Relaxed structures: BaMo2O4

In BaMo2O4, every Mo atom was replaced by Cr or W. Each began in the structure of BaMo2O4, and the atoms and the lattice relaxed within its symmetry.

BaMo2O4 (I41/amd), spin-polarized, relaxed in r2SCAN (VASP):
{"group": "I4_1/amd", "origin": 2, "cell": {"a": 7.08, "c": 8.062}, "sites": [["Ba", "4b", 0, 0.25, 0.375], ["Mo", "8c", 0, 0, 0], ["O", "16h", 0, 0.0741, 0.7428]]}

BaMo2O4 (I41/amd), spin-polarized, relaxed in PBEsol (Quantum ESPRESSO):
{"group": "I4_1/amd", "origin": 2, "cell": {"a": 7.09, "c": 7.573}, "sites": [["Ba", "4b", 0, 0.25, 0.375], ["Mo", "8c", 0, 0, 0], ["O", "16h", 0, 0.0818, 0.7323]]}

BaCr2O4 (started in Imma), spin-polarized, not the ground state, relaxed in PBEsol (Quantum ESPRESSO):
{"group": "I4_1/amd", "origin": 2, "cell": {"a": 6.443, "c": 8.793}, "sites": [["Ba", "4b", 0, 0.25, 0.375], ["Cr", "8c", 0, 0, 0], ["O", "16h", 0, 0.059, 0.7729]]}

BaW2O4 (I41/amd), relaxed in PBEsol (Quantum ESPRESSO):
{"group": "I4_1/amd", "origin": 2, "cell": {"a": 5.496, "c": 11.642}, "sites": [["Ba", "4a", 0, 0.25, 0.875], ["O", "16h", 0, 0.0101, 0.683], ["W", "8d", 0, 0, 0.5]]}

BaCr2O4 (I41/amd), held on the lattice of BaMo2O4, spin-polarized, relaxed in r2SCAN (VASP):
{"group": "I4_1/amd", "origin": 2, "cell": {"a": 7.083, "c": 8.056}, "sites": [["Ba", "4b", 0, 0.25, 0.375], ["Cr", "8c", 0, 0, 0], ["O", "16h", 0, 0.0714, 0.754]]}

BaCr2O4 (I41/amd), held on the lattice of BaMo2O4, spin-polarized, relaxed in PBEsol (Quantum ESPRESSO):
{"group": "I4_1/amd", "origin": 2, "cell": {"a": 7.089, "c": 7.571}, "sites": [["Ba", "4b", 0, 0.25, 0.375], ["Cr", "8c", 0, 0, 0], ["O", "16h", 0, 0.0779, 0.7452]]}
